Relaxed structures from a DFT study of interstitial C in MgF2 (P42/mnm)

They can include metastable forms and reference structures, such as a clean host or a free molecule. Learned potentials proposed many of the starting structures, and made any amorphous part.

A periodic cell (CF52Mg26, charge +2), relaxed in r2SCAN:
79
Lattice="9.2388 0 -3.0447 0 4.6194 -9.1341 4.6194 9.2388 0" pbc="T T T"
F 10.197 8.234 -10.667
F 10.276 13.025 -10.719
F 8.354 9.975 -10.64
Mg 11.502 11.436 -10.644
Mg 6.894 7.112 -10.54
F 8.166 5.608 -10.439
Mg 4.706 4.649 -9.151
F 1.555 5.817 -9.19
F 10.661 6.019 -9.156
F 8.05 12.349 -9.173
F 12.526 12.452 -9.224
C 0.721 4.653 -9.144
F 5.967 6.144 -9.094
F 3.216 7.797 -9.143
Mg 9.334 9.157 -9.104
Mg 4.614 9.264 -9.125
F 10.616 10.642 -9.121
F 6.038 10.69 -9.127
Mg 9.173 4.724 -9.028
F 7.872 7.866 -9.047
F 1.257 3.981 -8.015
F 12.944 10.203 -7.684
Mg 11.556 11.592 -7.656
F 5.599 3.787 -7.624
F 3.713 5.521 -7.643
F 10.236 8.322 -7.56
F 5.556 8.383 -7.615
F 3.669 10.085 -7.611
F 8.39 10.058 -7.608
Mg 7.118 11.457 -7.65
F 8.3 5.568 -7.534
Mg 2.462 7 -7.51
Mg 6.931 6.977 -7.541
F 7.851 3.265 -6.153
F 6.013 10.745 -6.176
F 3.236 3.243 -6.145
Mg 9.238 4.626 -6.065
Mg 4.63 4.658 -6.11
F 10.623 6.011 -6.101
F 5.989 6.085 -6.051
Mg 9.294 9.235 -6.067
Mg 4.675 9.282 -6.102
F 10.577 10.74 -6.127
F 7.891 7.843 -6.015
F 3.295 7.861 -6.008
F 12.772 10.21 -4.788
Mg 6.871 2.478 -4.677
Mg 2.311 2.337 -4.617
F 10.164 3.649 -4.572
F 0.909 3.74 -4.588
F 3.703 5.549 -4.591
Mg 11.487 6.821 -4.574
F 8.342 10.165 -4.566
F 5.535 3.817 -4.546
F 8.291 5.468 -4.517
Mg 2.347 6.928 -4.532
Mg 6.929 6.939 -4.536
F 5.579 8.412 -4.54
F 10.252 8.387 -4.513
F 3.261 3.251 -3.133
Mg 4.594 4.714 -3.058
Mg 9.185 9.234 -3.054
Mg 4.552 9.329 -3.144
Mg 7.827 0.269 -3.04
F 6.153 1.333 -3.048
F 1.419 1.399 -3.032
F 7.868 3.105 -3.049
Mg 9.256 4.525 -3.047
F 10.565 5.967 -3.038
F 5.975 6.133 -2.965
F 12.41 7.646 -3.047
F 3.309 7.799 -2.963
F 7.859 7.812 -2.987
Mg 2.427 2.391 -1.629
F 5.515 3.795 -1.551
F 3.758 0.935 -1.539
F 3.648 5.47 -1.506
Mg 7.097 6.787 -1.495
F 5.833 8.552 -1.139

A periodic cell (CF52Mg26, charge +4), relaxed in r2SCAN:
79
Lattice="9.2388 0 -3.0447 0 4.6194 -9.1341 4.6194 9.2388 0" pbc="T T T"
F 8.783 5.228 -11.409
F 10.197 8.158 -10.657
F 10.079 12.928 -10.684
Mg 6.795 7.056 -10.631
F 8.42 10.011 -10.581
Mg 11.514 11.549 -10.646
F 7.886 3.386 -9.254
F 6.155 5.94 -9.186
F 10.679 6.007 -9.161
F 7.913 7.736 -9.168
F 7.811 12.513 -9.167
Mg 4.683 4.624 -9.119
F 3.194 7.863 -9.115
Mg 9.381 9.113 -9.116
Mg 4.64 9.293 -9.118
F 10.707 10.615 -9.118
F 6.072 10.685 -9.118
F 1.559 5.692 -8.992
Mg 9.297 4.658 -8.859
C 0.696 4.701 -8.767
F 1.114 3.942 -7.717
F 13.035 10.328 -7.704
Mg 11.57 11.605 -7.671
F 5.494 3.658 -7.596
F 3.775 5.594 -7.628
Mg 6.936 6.935 -7.59
F 5.523 8.321 -7.649
F 8.477 10.095 -7.646
F 3.756 10.232 -7.633
Mg 7.161 11.428 -7.636
F 8.383 5.604 -7.513
Mg 2.552 7.083 -7.455
F 10.197 8.291 -7.519
F 7.795 3.344 -6.193
F 6.099 10.706 -6.16
F 3.208 3.291 -6.149
Mg 4.627 4.673 -6.09
F 6.036 6.026 -6.082
F 10.68 5.971 -6.113
F 7.798 7.857 -6.054
Mg 9.176 9.195 -6.087
Mg 4.697 9.321 -6.135
Mg 9.233 4.644 -6.013
F 3.263 7.971 -5.944
F 12.45 8.058 -5.84
F 10.808 10.462 -5.848
F 8.468 1.19 -4.759
Mg 2.384 2.344 -4.609
Mg 7.006 2.652 -4.614
F 5.525 3.8 -4.553
F 3.756 5.647 -4.567
F 5.537 8.396 -4.562
F 8.396 10.181 -4.567
F 0.926 3.663 -4.465
F 10.158 3.657 -4.537
F 8.331 5.5 -4.462
Mg 11.403 6.577 -4.48
Mg 6.896 6.935 -4.549
Mg 2.362 6.973 -4.5
F 10.063 8.219 -4.526
Mg 11.686 9.224 -4.407
F 3.287 3.32 -3.158
F 12.179 7.83 -3.174
Mg 4.693 9.476 -3.222
F 6.212 1.24 -3.133
Mg 4.628 4.729 -3.065
F 1.593 1.384 -2.993
F 7.836 3.185 -2.958
Mg 9.266 4.512 -2.974
F 6.005 6.102 -2.953
F 7.708 7.894 -2.954
Mg 9.069 9.25 -2.974
F 10.616 5.867 -2.92
Mg 2.5 2.511 -1.639
F 3.778 1.035 -1.46
F 5.46 3.747 -1.538
F 3.711 5.511 -1.506
Mg 7.127 6.745 -1.496
F 5.239 8.564 -0.706

A periodic cell (CF52Mg26, atomic moments summing to 1.2 μB), relaxed in r2SCAN:
79
Lattice="9.2388 0 -3.0447 0 4.6194 -9.1341 4.6194 9.2388 0" pbc="T T T"
Mg 6.916 6.9 -10.65
F 8.215 5.363 -10.64
F 10.295 8.415 -10.591
F 8.367 10.122 -10.626
Mg 11.515 11.456 -10.608
F 10.176 12.912 -10.639
F 7.9 7.779 -9.155
Mg 4.658 4.601 -9.126
Mg 9.264 4.594 -9.142
C 1.351 6.009 -9.131
F 6.022 6.023 -9.113
F 10.67 6.029 -9.129
F 3.312 7.845 -9.115
Mg 9.268 9.212 -9.108
Mg 4.663 9.255 -9.117
F 6.051 10.631 -9.135
F 10.634 10.631 -9.063
F 7.871 12.449 -9.128
F 12.496 12.39 -9.12
Mg 4.492 13.598 -9.129
F 5.588 3.707 -7.604
F 3.778 5.527 -7.593
F 8.329 5.476 -7.616
Mg 6.963 6.908 -7.607
F 5.587 8.334 -7.596
F 10.197 8.315 -7.598
F 3.719 10.092 -7.572
F 8.333 10.1 -7.602
F 12.989 10.122 -7.582
Mg 6.971 11.526 -7.615
Mg 11.595 11.53 -7.582
F 5.505 12.848 -7.598
Mg 2.483 7 -7.515
F 3.255 3.204 -6.113
Mg 4.657 4.602 -6.088
Mg 9.268 4.592 -6.104
F 6.048 6.016 -6.079
F 10.629 6.011 -6.124
F 7.89 7.803 -6.092
Mg 4.692 9.239 -6.054
Mg 9.274 9.212 -6.084
F 6.064 10.624 -6.091
F 10.638 10.634 -6.09
F 7.914 3.153 -6.041
F 3.331 7.826 -5.994
Mg 2.347 2.289 -4.59
Mg 6.926 2.275 -4.557
F 0.955 3.698 -4.582
F 5.547 3.685 -4.606
F 10.313 3.807 -4.624
F 3.746 5.509 -4.566
F 8.363 5.498 -4.582
Mg 11.523 6.835 -4.581
Mg 6.979 6.908 -4.565
F 10.182 8.293 -4.569
F 12.834 9.97 -4.574
F 8.356 10.11 -4.563
Mg 2.347 6.904 -4.542
F 5.61 8.337 -4.538
F 9.461 2.164 -3.066
F 3.326 3.212 -3.138
Mg 4.703 4.615 -3.058
F 1.439 1.416 -3.035
F 6.032 1.369 -3.042
F 7.599 3.407 -3.031
Mg 9.245 4.568 -3.041
F 6.071 6.006 -3.045
F 10.602 5.981 -3.031
F 12.41 7.65 -3.026
F 3.265 7.769 -3.024
F 7.887 7.807 -3.035
Mg 4.658 9.211 -3.022
Mg 9.282 9.192 -3.046
Mg 2.503 2.39 -1.607
F 3.791 0.906 -1.538
F 5.517 3.681 -1.49
F 3.722 5.475 -1.536
Mg 6.982 6.903 -1.521
F 5.521 8.232 -1.522

A periodic cell (CF52Mg26, charge -2), relaxed in r2SCAN:
79
Lattice="9.2388 0 -3.0447 0 4.6194 -9.1341 4.6194 9.2388 0" pbc="T T T"
Mg 6.998 6.936 -10.685
F 8.105 5.317 -10.559
F 8.402 10.143 -10.638
Mg 11.551 11.483 -10.616
F 10.172 12.901 -10.632
F 10.313 8.472 -10.518
Mg 9.291 4.605 -9.197
Mg 4.641 4.641 -9.13
C 1.311 5.922 -9.148
F 6.035 6.044 -9.11
F 7.915 7.817 -9.142
F 3.341 7.925 -9.081
Mg 4.666 9.254 -9.098
Mg 9.285 9.253 -9.107
F 6.122 10.557 -9.133
F 10.652 10.662 -9.057
F 7.869 12.443 -9.125
F 12.486 12.395 -9.072
Mg 4.556 13.694 -9.134
F 10.67 6.004 -9.008
F 5.582 3.707 -7.611
F 3.827 5.539 -7.573
F 8.345 5.496 -7.625
Mg 2.321 6.901 -7.633
Mg 6.971 6.91 -7.62
F 5.623 8.342 -7.568
F 10.211 8.346 -7.592
F 8.364 10.128 -7.587
F 12.983 10.101 -7.583
Mg 6.949 11.514 -7.611
Mg 11.606 11.535 -7.562
F 3.774 10.148 -7.549
F 5.401 12.658 -7.539
F 3.231 3.222 -6.128
Mg 4.654 4.611 -6.093
Mg 9.301 4.63 -6.13
F 6.09 5.993 -6.078
F 10.649 6.055 -6.134
F 3.311 7.797 -6.067
F 7.905 7.815 -6.093
Mg 9.311 9.226 -6.075
F 6.117 10.557 -6.061
F 10.651 10.661 -6.086
F 7.922 3.197 -6.048
Mg 4.678 9.209 -6.045
F 5.484 3.612 -4.662
F 10.341 3.867 -4.706
F 12.727 9.916 -4.662
Mg 2.378 2.309 -4.581
F 0.956 3.695 -4.599
F 8.409 5.519 -4.589
Mg 11.568 6.843 -4.577
Mg 2.389 6.924 -4.565
Mg 7.004 6.892 -4.56
F 10.18 8.28 -4.561
F 8.402 10.126 -4.572
Mg 7.033 2.312 -4.508
F 3.78 5.494 -4.54
F 5.588 8.279 -4.546
F 1.447 1.375 -3.177
F 9.11 2.392 -3.074
F 3.309 3.177 -3.072
F 6.087 5.976 -3.078
F 3.259 7.777 -3.06
F 6.068 1.389 -3.046
F 7.316 3.662 -3.038
Mg 9.287 4.394 -3.05
Mg 4.748 4.533 -3.035
F 10.643 5.95 -3.03
F 12.415 7.706 -3.031
F 7.887 7.829 -3.039
Mg 4.697 9.213 -2.969
Mg 9.312 9.215 -3.04
F 3.839 0.908 -1.561
F 5.435 8.037 -1.581
Mg 2.349 2.289 -1.5
F 3.782 5.509 -1.547
Mg 6.983 6.88 -1.533
F 5.505 3.644 -1.422

A periodic cell (CF52Mg26, charge -4), relaxed in r2SCAN:
79
Lattice="9.2388 0 -3.0447 0 4.6194 -9.1341 4.6194 9.2388 0" pbc="T T T"
F 8.36 5.647 -10.879
F 8.369 10.098 -10.677
Mg 11.528 11.544 -10.655
F 10.111 12.933 -10.673
Mg 6.435 6.847 -10.454
F 10.073 8.189 -10.437
Mg 4.465 4.804 -9.153
F 1.484 6.057 -9.186
Mg 8.899 4.861 -9.131
F 6.841 5.33 -9.124
C 4.592 6.917 -9.129
F 7.706 7.787 -9.081
F 2.376 8.533 -9.124
Mg 4.692 9.03 -9.108
Mg 9.106 9.146 -9.118
F 10.582 10.606 -9.139
F 5.992 10.662 -9.131
F 12.498 12.317 -9.113
F 7.817 12.404 -9.143
F 10.475 6.042 -9.027
Mg 6.399 6.856 -7.815
Mg 2.728 6.982 -7.802
F 0.835 3.741 -7.596
F 5.433 3.666 -7.608
Mg 11.47 6.901 -7.648
F 10.144 8.377 -7.566
F 12.845 10.096 -7.572
F 3.708 10.157 -7.589
F 8.287 10.165 -7.606
Mg 11.465 11.536 -7.624
Mg 6.855 11.595 -7.58
F 8.355 5.666 -7.375
F 3.283 5.131 -7.334
F 5.854 8.699 -7.318
F 7.771 3.205 -6.143
Mg 4.556 4.531 -6.072
Mg 9.23 4.604 -6.091
F 5.922 5.983 -6.065
Mg 9.178 9.25 -6.086
F 10.584 10.658 -6.061
F 3.275 3.04 -5.987
F 10.682 6.01 -6.039
F 3.259 7.827 -6.037
F 7.901 7.831 -5.996
Mg 4.603 9.314 -6.044
F 5.898 10.8 -6.007
F 10.128 3.557 -4.806
F 5.554 3.724 -4.583
F 0.86 3.78 -4.603
F 3.653 5.492 -4.562
Mg 6.979 6.868 -4.646
Mg 11.596 6.925 -4.558
F 5.548 8.348 -4.575
F 10.213 8.363 -4.608
F 8.27 10.105 -4.561
F 12.914 10.075 -4.619
Mg 2.228 2.346 -4.493
Mg 6.974 2.316 -4.533
F 8.361 5.441 -4.54
F 7.993 3.183 -3.186
F 5.931 6.169 -3.155
F 1.295 1.391 -3.145
F 5.941 1.393 -3.1
F 3.287 3.228 -3.078
Mg 9.547 4.37 -3.052
Mg 4.649 4.68 -3.069
F 10.562 6.151 -3.066
F 7.924 7.653 -3.129
F 3.237 7.802 -3.078
Mg 9.212 9.145 -3.087
Mg 4.645 9.206 -3.052
F 12.478 7.852 -3.042
F 3.328 0.515 -1.816
F 5.925 4.071 -1.822
Mg 6.958 6.854 -1.559
F 3.77 5.552 -1.535
F 5.529 8.288 -1.531
Mg 2.789 2.371 -1.321
Mg 0.088 0.071 -0.019

A periodic cell (CF52Mg26, charge -3, atomic moments summing to 0.5 μB), relaxed in r2SCAN:
79
Lattice="9.2388 0 -3.0447 0 4.6194 -9.1341 4.6194 9.2388 0" pbc="T T T"
F 8.447 5.675 -10.873
F 8.366 10.11 -10.687
Mg 11.531 11.538 -10.658
F 10.101 12.909 -10.662
Mg 6.752 6.911 -10.568
F 9.993 8.166 -10.447
F 6.841 5.366 -9.223
F 1.465 6.007 -9.193
C 4.615 6.913 -9.154
Mg 4.487 4.781 -9.136
Mg 8.96 4.798 -9.143
F 10.525 6.052 -9.079
F 7.74 7.831 -9.076
Mg 4.717 9.051 -9.137
Mg 9.13 9.2 -9.102
F 10.596 10.597 -9.139
F 6.012 10.65 -9.127
F 12.492 12.326 -9.112
F 7.808 12.425 -9.143
F 2.379 8.462 -9.04
Mg 6.525 6.823 -7.829
Mg 2.437 6.928 -7.697
F 0.836 3.731 -7.584
F 5.446 3.68 -7.617
Mg 11.487 6.912 -7.637
F 10.145 8.369 -7.574
F 12.858 10.111 -7.569
F 3.721 10.169 -7.609
F 8.29 10.175 -7.595
Mg 11.471 11.538 -7.617
Mg 6.865 11.592 -7.577
F 8.349 5.646 -7.427
F 5.745 8.596 -7.352
F 3.337 5.194 -7.349
F 7.767 3.214 -6.128
Mg 4.564 4.538 -6.067
Mg 9.221 4.608 -6.09
F 5.926 5.984 -6.099
F 10.674 6.003 -6.052
F 3.235 7.829 -6.081
Mg 9.174 9.235 -6.086
Mg 4.585 9.315 -6.051
F 10.583 10.65 -6.065
F 3.255 3.075 -5.991
F 7.866 7.822 -6.049
F 5.93 10.755 -6.014
F 10.095 3.578 -4.746
Mg 6.952 6.89 -4.651
F 5.541 3.714 -4.574
F 0.86 3.769 -4.602
F 3.658 5.505 -4.564
Mg 11.589 6.918 -4.563
F 10.198 8.344 -4.613
F 5.533 8.351 -4.577
F 8.286 10.107 -4.562
F 12.915 10.09 -4.608
Mg 2.247 2.329 -4.488
Mg 6.951 2.306 -4.543
F 8.339 5.45 -4.535
F 1.331 1.399 -3.092
F 5.963 1.388 -3.057
F 7.911 3.168 -3.103
Mg 4.635 4.682 -3.071
F 5.94 6.149 -3.149
F 10.571 6.124 -3.068
F 7.892 7.699 -3.126
F 3.235 7.808 -3.071
Mg 9.233 9.142 -3.088
Mg 4.646 9.222 -3.051
F 3.274 3.233 -3.039
Mg 9.471 4.423 -3.039
F 12.462 7.862 -3.042
F 3.446 0.613 -1.788
F 5.87 4.037 -1.79
Mg 6.953 6.865 -1.562
F 3.754 5.536 -1.519
F 5.528 8.282 -1.541
Mg 2.688 2.391 -1.304
Mg 0.071 0.021 -0.036

A periodic cell (CF52Mg26, charge -1, atomic moments summing to 0.5 μB), relaxed in r2SCAN:
79
Lattice="9.2388 0 -3.0447 0 4.6194 -9.1341 4.6194 9.2388 0" pbc="T T T"
Mg 6.943 6.911 -10.662
F 8.16 5.353 -10.594
F 8.394 10.125 -10.643
Mg 11.535 11.471 -10.619
F 10.169 12.902 -10.635
F 10.333 8.464 -10.538
Mg 9.266 4.596 -9.165
F 7.904 7.799 -9.151
Mg 4.647 4.609 -9.126
C 1.243 5.986 -9.139
F 6.021 6.031 -9.108
F 10.67 6.012 -9.124
F 3.373 7.919 -9.1
Mg 9.275 9.236 -9.11
Mg 4.689 9.284 -9.11
F 6.107 10.604 -9.13
F 10.643 10.651 -9.06
F 7.868 12.441 -9.122
F 12.479 12.402 -9.094
Mg 4.557 13.628 -9.134
F 5.576 3.703 -7.602
F 3.783 5.519 -7.588
F 8.341 5.491 -7.622
Mg 6.968 6.911 -7.615
Mg 2.418 6.965 -7.632
F 10.194 8.324 -7.601
F 5.621 8.35 -7.584
F 3.766 10.142 -7.56
F 8.35 10.113 -7.59
F 12.99 10.115 -7.589
Mg 6.965 11.52 -7.593
Mg 11.598 11.533 -7.573
F 5.451 12.737 -7.542
F 3.239 3.207 -6.095
Mg 4.645 4.606 -6.089
Mg 9.284 4.613 -6.115
F 6.066 5.999 -6.082
F 10.638 6.037 -6.149
F 3.323 7.801 -6.063
F 7.894 7.804 -6.09
Mg 4.686 9.218 -6.055
Mg 9.286 9.213 -6.078
F 6.097 10.581 -6.051
F 10.64 10.642 -6.09
F 7.909 3.179 -6.044
F 10.353 3.855 -4.681
F 5.503 3.644 -4.629
F 0.949 3.692 -4.585
F 3.753 5.501 -4.553
F 8.396 5.503 -4.579
Mg 11.543 6.842 -4.59
Mg 2.356 6.911 -4.586
Mg 6.991 6.889 -4.562
F 10.174 8.282 -4.565
F 12.783 9.957 -4.625
F 8.373 10.114 -4.561
Mg 2.352 2.289 -4.549
Mg 6.957 2.283 -4.54
F 5.592 8.297 -4.543
F 9.331 2.339 -3.062
F 3.317 3.181 -3.071
F 6.092 5.965 -3.065
F 3.242 7.784 -3.064
F 1.44 1.39 -3.048
F 6.038 1.372 -3.041
F 7.464 3.517 -3.04
Mg 9.287 4.46 -3.046
Mg 4.712 4.573 -3.046
F 10.631 5.961 -3.035
F 12.412 7.689 -3.036
F 7.884 7.814 -3.041
Mg 4.664 9.205 -3.006
Mg 9.288 9.199 -3.04
F 5.474 8.111 -1.583
F 3.8 0.894 -1.539
Mg 2.443 2.354 -1.488
F 5.521 3.676 -1.46
F 3.766 5.514 -1.546
Mg 6.991 6.884 -1.532

A periodic cell (CF52Mg26, charge +1, atomic moments summing to 0.7 μB), relaxed in r2SCAN:
79
Lattice="9.2388 0 -3.0447 0 4.6194 -9.1341 4.6194 9.2388 0" pbc="T T T"
F 8.28 5.42 -10.707
Mg 6.903 6.906 -10.655
F 10.206 8.362 -10.627
F 8.286 10.07 -10.635
Mg 11.455 11.469 -10.614
F 10.153 12.96 -10.646
F 12.514 12.436 -9.189
Mg 4.611 4.633 -9.118
Mg 9.208 4.699 -9.101
F 6.024 6.016 -9.127
F 10.675 6.053 -9.14
F 3.215 7.816 -9.136
F 7.865 7.775 -9.149
Mg 9.238 9.197 -9.112
Mg 4.631 9.252 -9.131
F 10.62 10.617 -9.075
F 5.988 10.69 -9.09
F 8.035 12.244 -9.149
C 1.921 4.886 -8.98
F 1.249 6.145 -8.772
F 1.136 3.968 -7.806
F 5.552 3.735 -7.608
F 8.317 5.527 -7.591
Mg 6.926 6.935 -7.594
F 5.534 8.347 -7.606
F 10.153 8.284 -7.601
F 8.335 10.047 -7.579
F 3.656 10.084 -7.603
F 13.003 10.209 -7.609
Mg 7.068 11.473 -7.63
Mg 11.565 11.565 -7.613
F 3.829 5.68 -7.529
Mg 2.488 7.135 -7.44
F 6.004 10.739 -6.158
F 3.238 3.249 -6.137
F 7.837 3.222 -6.088
Mg 4.668 4.641 -6.068
Mg 9.224 4.591 -6.079
F 6.059 6.029 -6.057
F 10.63 5.954 -6.095
F 7.87 7.827 -6.08
Mg 9.284 9.201 -6.068
Mg 4.674 9.3 -6.078
F 10.648 10.631 -6.096
F 12.401 7.853 -6.046
F 3.285 7.926 -5.919
F 8.347 0.952 -4.624
Mg 2.318 2.32 -4.609
Mg 6.91 2.326 -4.584
F 0.906 3.72 -4.602
F 5.548 3.718 -4.561
F 8.341 5.504 -4.553
F 3.736 5.555 -4.562
Mg 11.478 6.831 -4.571
Mg 6.969 6.94 -4.558
F 5.601 8.383 -4.579
F 8.329 10.148 -4.578
F 10.157 3.657 -4.542
Mg 2.316 6.912 -4.512
F 10.146 8.291 -4.538
F 3.252 3.278 -3.151
Mg 13.512 9.089 -3.188
F 6.049 1.362 -3.071
Mg 4.659 4.653 -3.058
F 6.059 6.003 -3.059
Mg 4.628 9.23 -3.094
F 1.446 1.413 -3.012
F 7.853 3.161 -3.033
Mg 9.202 4.584 -3.025
F 10.577 5.963 -3.029
F 12.362 7.665 -3.016
F 7.83 7.852 -3.001
Mg 9.238 9.231 -3.043
Mg 2.436 2.446 -1.639
F 5.331 8.146 -1.598
F 3.761 0.994 -1.547
F 5.521 3.706 -1.52
F 3.685 5.479 -1.525
Mg 6.923 6.896 -1.525

A periodic cell (CF52Mg26, charge +3, atomic moments summing to 0.7 μB), relaxed in r2SCAN:
79
Lattice="9.2388 0 -3.0447 0 4.6194 -9.1341 4.6194 9.2388 0" pbc="T T T"
F 10.379 13.128 -10.839
F 8.177 5.496 -10.674
F 10.252 8.265 -10.685
Mg 6.958 7.119 -10.571
F 8.404 9.976 -10.617
Mg 11.57 11.389 -10.629
F 10.637 6.036 -9.192
F 7.991 12.395 -9.191
F 12.51 12.472 -9.232
C 0.751 4.608 -9.145
Mg 4.716 4.668 -9.145
Mg 9.123 4.765 -9.05
F 1.315 5.824 -9.148
F 6.028 6.115 -9.137
F 3.228 7.769 -9.146
F 7.961 7.795 -9.067
Mg 9.386 9.134 -9.104
Mg 4.646 9.244 -9.126
F 6.053 10.7 -9.127
F 10.621 10.667 -9.124
F 1.095 3.947 -8.034
F 3.681 5.519 -7.668
F 12.947 10.216 -7.687
F 5.59 3.78 -7.633
F 5.596 8.382 -7.617
F 3.685 10.025 -7.602
F 8.441 10.032 -7.617
Mg 7.167 11.398 -7.646
Mg 11.563 11.603 -7.643
F 8.277 5.556 -7.535
Mg 2.503 7.044 -7.483
Mg 6.956 6.986 -7.547
F 10.283 8.323 -7.548
F 3.226 3.251 -6.181
F 6.014 10.741 -6.195
F 7.907 3.219 -6.134
Mg 9.236 4.643 -6.073
Mg 4.625 4.668 -6.117
F 10.613 6.041 -6.083
F 5.974 6.115 -6.071
Mg 9.339 9.232 -6.066
Mg 4.705 9.265 -6.081
F 10.655 10.706 -6.085
F 3.331 7.845 -5.971
F 7.937 7.832 -5.995
Mg 2.281 2.365 -4.646
Mg 6.924 2.498 -4.641
F 10.194 3.699 -4.574
F 0.903 3.777 -4.615
F 5.573 3.832 -4.593
F 3.7 5.525 -4.578
Mg 11.555 6.774 -4.575
F 12.783 10.112 -4.552
F 8.3 10.155 -4.623
F 8.299 5.489 -4.516
Mg 2.36 6.905 -4.524
Mg 6.913 6.939 -4.54
F 5.583 8.434 -4.492
F 10.387 8.494 -4.37
F 3.305 3.215 -3.175
Mg 9.282 4.561 -3.051
Mg 4.643 4.674 -3.075
Mg 9.026 9.321 -3.053
Mg 4.498 9.374 -3.121
F 1.396 1.429 -3
F 5.972 1.512 -3.041
F 7.884 3.172 -3.047
F 10.596 6.013 -3.032
F 5.984 6.119 -2.964
F 12.565 7.599 -3.038
F 7.851 7.81 -2.968
Mg 11.839 9.307 -3.037
F 3.307 7.809 -2.939
Mg 2.444 2.469 -1.657
F 3.656 0.912 -1.477
F 5.568 3.801 -1.532
F 3.661 5.403 -1.523
Mg 7.122 6.725 -1.508
F 5.7 8.566 -1.128

A periodic cell (CF52Mg26, charge +4), relaxed in r2SCAN:
79
Lattice="9.2388 0 -3.0447 0 4.6194 -9.1341 4.6194 9.2388 0" pbc="T T T"
F 10.339 12.558 -11.148
F 8.252 5.517 -10.78
F 10.042 8.32 -10.743
F 8.331 10.188 -10.748
Mg 6.853 6.867 -10.644
F 10.536 6.027 -9.172
F 7.829 7.769 -9.176
Mg 9.211 9.262 -9.218
F 7.774 12.618 -9.162
Mg 8.982 4.959 -9.076
F 6.049 5.904 -9.118
F 1.441 5.968 -9.114
F 3.142 7.925 -9.112
Mg 4.615 9.248 -9.119
F 5.996 10.714 -9.149
F 7.588 3.523 -9.021
F 10.527 10.629 -9.041
Mg 4.481 4.809 -8.914
F 12.998 10.356 -7.902
F 5.516 8.252 -7.661
F 8.223 10.222 -7.745
Mg 6.965 11.641 -7.659
Mg 11.263 6.942 -7.576
Mg 2.223 7.021 -7.59
Mg 6.912 6.954 -7.597
F 9.919 8.296 -7.637
Mg 11.245 11.642 -7.634
F 5.229 12.773 -7.576
F 5.309 3.783 -7.489
F 3.63 5.689 -7.466
F 3.823 10.076 -7.519
F 8.25 5.603 -7.449
Mg 4.263 11.505 -6.394
F 12.264 8.179 -6.269
Mg 9.063 9.348 -6.29
F 10.609 5.798 -6.237
F 7.777 3.103 -6.115
F 3.058 3.357 -6.08
Mg 9.168 4.565 -6.074
Mg 4.63 8.853 -6.081
F 10.591 10.531 -6.085
F 5.979 10.592 -6.14
Mg 4.505 4.758 -5.979
F 5.921 6.139 -6.015
F 3.07 7.804 -5.99
F 7.753 7.938 -6.018
F 0.629 3.537 -4.814
F 8.261 10.202 -4.722
Mg 6.804 2.273 -4.588
Mg 2.234 2.383 -4.604
F 5.42 3.663 -4.617
Mg 6.97 6.922 -4.557
F 8.264 0.942 -4.485
F 10.01 3.628 -4.545
F 8.306 5.53 -4.528
F 3.791 5.71 -4.298
F 5.341 8.227 -4.324
F 10.314 7.926 -4.177
F 5.868 1.301 -3.066
F 1.401 1.404 -3.053
F 3.177 3.116 -3.053
F 7.599 3.199 -3.058
Mg 9.031 4.46 -3.07
F 10.747 6.075 -3.09
C 10.9 7.381 -3.095
F 12.207 7.673 -3.112
Mg 8.835 9.569 -3.054
Mg 4.367 9.672 -3.145
Mg 4.662 4.311 -2.99
F 6.022 6.003 -2.993
F 7.798 7.937 -3.027
Mg 4.325 6.933 -2.787
F 3.873 5.52 -1.611
F 5.276 8.189 -1.59
Mg 2.248 2.384 -1.456
Mg 7.01 6.944 -1.478
F 3.694 0.973 -1.383
F 5.47 3.58 -1.432
Mg 0.039 0.08 -0.019

A periodic cell (CF52Mg26, atomic moments summing to 1.2 μB), relaxed in r2SCAN:
79
Lattice="9.2388 0 -3.0447 0 4.6194 -9.1341 4.6194 9.2388 0" pbc="T T T"
F 8.271 5.478 -10.706
Mg 6.937 6.936 -10.656
F 10.136 8.305 -10.693
F 8.332 10.154 -10.702
Mg 11.559 11.533 -10.671
F 10.134 12.957 -10.686
Mg 9.213 4.626 -9.15
Mg 9.242 9.228 -9.202
F 10.63 10.637 -9.16
F 7.814 12.465 -9.16
Mg 4.614 4.595 -9.13
F 1.38 6.012 -9.126
F 6.015 5.994 -9.148
F 10.617 6.014 -9.141
F 3.205 7.836 -9.137
F 7.85 7.817 -9.144
Mg 4.641 9.2 -9.111
F 6 10.639 -9.138
F 12.439 12.459 -9.146
F 10.125 8.34 -7.676
F 8.29 10.199 -7.745
F 0.92 3.739 -7.598
F 5.516 3.69 -7.62
F 3.708 5.523 -7.62
F 8.329 5.534 -7.617
Mg 2.306 6.919 -7.613
Mg 6.902 6.899 -7.635
Mg 11.531 6.923 -7.611
F 5.503 8.283 -7.614
F 3.706 10.101 -7.587
F 12.937 10.13 -7.612
Mg 11.54 11.533 -7.627
Mg 6.894 11.577 -7.637
F 7.716 7.904 -6.169
Mg 9.095 9.327 -6.241
F 3.208 3.214 -6.11
F 7.82 3.202 -6.103
Mg 4.611 4.622 -6.102
Mg 9.223 4.593 -6.113
F 10.745 5.845 -6.141
F 6.025 5.996 -6.099
F 3.208 7.817 -6.083
Mg 4.617 9.21 -6.086
F 6.028 10.614 -6.113
F 10.605 10.622 -6.111
C 9.978 8.041 -4.743
F 8.364 0.935 -4.565
Mg 2.283 2.326 -4.585
Mg 6.909 2.286 -4.572
F 0.86 3.668 -4.601
F 5.541 3.695 -4.626
F 10.118 3.684 -4.587
F 3.728 5.511 -4.571
F 8.333 5.536 -4.598
Mg 11.714 6.698 -4.589
Mg 6.942 6.947 -4.589
F 5.513 8.315 -4.567
F 8.316 10.187 -4.6
F 10.912 8.841 -4.04
F 1.407 1.385 -3.058
F 3.224 3.189 -3.053
F 7.838 3.211 -3.064
Mg 4.685 4.54 -3.08
Mg 9.232 4.613 -3.08
F 6.042 5.987 -3.079
F 5.844 1.609 -2.984
F 10.706 5.933 -3.044
F 12.665 7.619 -3.032
F 3.252 7.78 -3.033
F 7.766 7.893 -3.023
Mg 4.617 9.228 -3.049
Mg 9.107 9.353 -2.983
F 3.805 5.392 -1.554
Mg 2.275 2.317 -1.516
F 5.593 3.728 -1.488
Mg 6.907 6.905 -1.536
F 5.527 8.318 -1.542
F 3.649 0.923 -1.449
Mg 4.633 9.203 -0.015
